Relaxed structures: La4Ti3O12

Shear strain was applied to La4Ti3O12 between [11-20] and [1-100]. The strain is the decrease of the right angle between them, in hundredths of a radian. Only the atoms relaxed in the strained cells.

La4Ti3O12 (R-3), +1.8% shear strain between [11-20] and [1-100], relaxed in r2SCAN (VASP):
{"group": "P-1", "cell": {"a": 5.522, "b": 5.566, "c": 9.297, "alpha": 72.77, "beta": 72.82, "gamma": 60.78}, "sites": [["La", "2i", 0.1328, 0.1356, 0.597], ["La", "2i", 0.2862, 0.2877, 0.1377], ["O", "2i", 0.1172, 0.6918, 0.6326], ["O", "2i", 0.1469, 0.2688, 0.8762], ["O", "2i", 0.2651, 0.7114, 0.8751], ["O", "2i", 0.2935, 0.8513, 0.1228], ["O", "2i", 0.3042, 0.4437, 0.3663], ["O", "2i", 0.442, 0.8835, 0.3668], ["Ti", "1a", 0, 0, 0], ["Ti", "2i", 0.4236, 0.4245, 0.7271]]}

La4Ti3O12 (R-3), +1.8% shear strain between [11-20] and [1-100], relaxed in PBEsol (VASP):
{"group": "P-1", "cell": {"a": 5.489, "b": 5.532, "c": 9.209, "alpha": 72.71, "beta": 72.76, "gamma": 60.78}, "sites": [["La", "2i", 0.1324, 0.1353, 0.5979], ["La", "2i", 0.2863, 0.2877, 0.1377], ["O", "2i", 0.1156, 0.6936, 0.6315], ["O", "2i", 0.1465, 0.2701, 0.8757], ["O", "2i", 0.2657, 0.7115, 0.8744], ["O", "2i", 0.2947, 0.851, 0.1229], ["O", "2i", 0.3025, 0.4429, 0.3672], ["O", "2i", 0.4409, 0.8852, 0.3677], ["Ti", "1a", 0, 0, 0], ["Ti", "2i", 0.4239, 0.4249, 0.7259]]}

La4Ti3O12 (R-3), +3.6% shear strain between [11-20] and [1-100], relaxed in r2SCAN (VASP):
{"group": "P-1", "cell": {"a": 5.479, "b": 5.567, "c": 9.289, "alpha": 72.94, "beta": 73.04, "gamma": 61.56}, "sites": [["La", "2i", 0.1309, 0.137, 0.5971], ["La", "2i", 0.2848, 0.2881, 0.1377], ["O", "2i", 0.1186, 0.6904, 0.632], ["O", "2i", 0.146, 0.2704, 0.8763], ["O", "2i", 0.2632, 0.7141, 0.8742], ["O", "2i", 0.2952, 0.8508, 0.1219], ["O", "2i", 0.3018, 0.4448, 0.3658], ["O", "2i", 0.4416, 0.8829, 0.3668], ["Ti", "1a", 0, 0, 0], ["Ti", "2i", 0.423, 0.4246, 0.727]]}

La4Ti3O12 (R-3), +3.6% shear strain between [11-20] and [1-100], relaxed in PBEsol (VASP):
{"group": "P-1", "cell": {"a": 5.446, "b": 5.533, "c": 9.2, "alpha": 72.88, "beta": 72.97, "gamma": 61.56}, "sites": [["La", "2i", 0.1306, 0.1365, 0.5979], ["La", "2i", 0.2852, 0.2878, 0.1378], ["O", "2i", 0.1171, 0.6921, 0.6308], ["O", "2i", 0.145, 0.2721, 0.8757], ["O", "2i", 0.2633, 0.715, 0.873], ["O", "2i", 0.2974, 0.85, 0.1216], ["O", "2i", 0.3, 0.4441, 0.3667], ["O", "2i", 0.4403, 0.8847, 0.3676], ["Ti", "1a", 0, 0, 0], ["Ti", "2i", 0.4231, 0.4251, 0.7259]]}

La4Ti3O12 (R-3), +5.4% shear strain between [11-20] and [1-100], relaxed in r2SCAN (VASP):
{"group": "P-1", "cell": {"a": 5.436, "b": 5.568, "c": 9.28, "alpha": 73.1, "beta": 73.26, "gamma": 62.34}, "sites": [["La", "2i", 0.129, 0.1383, 0.5972], ["La", "2i", 0.2838, 0.2883, 0.1378], ["O", "2i", 0.1201, 0.6889, 0.6313], ["O", "2i", 0.1449, 0.2722, 0.8764], ["O", "2i", 0.2611, 0.717, 0.8731], ["O", "2i", 0.2971, 0.8504, 0.121], ["O", "2i", 0.2995, 0.4459, 0.3653], ["O", "2i", 0.4413, 0.8825, 0.3667], ["Ti", "1a", 0, 0, 0], ["Ti", "2i", 0.4222, 0.4247, 0.7269]]}

La4Ti3O12 (R-3), +5.4% shear strain between [11-20] and [1-100], relaxed in PBEsol (VASP):
{"group": "P-1", "cell": {"a": 5.403, "b": 5.534, "c": 9.192, "alpha": 73.04, "beta": 73.2, "gamma": 62.34}, "sites": [["La", "2i", 0.1288, 0.1377, 0.598], ["La", "2i", 0.2841, 0.2878, 0.1378], ["O", "2i", 0.1188, 0.6907, 0.6301], ["O", "2i", 0.1436, 0.2743, 0.876], ["O", "2i", 0.2609, 0.7187, 0.8716], ["O", "2i", 0.2975, 0.4452, 0.3662], ["O", "2i", 0.2999, 0.849, 0.1204], ["O", "2i", 0.4396, 0.8843, 0.3674], ["Ti", "1a", 0, 0, 0], ["Ti", "2i", 0.4224, 0.4254, 0.7258]]}
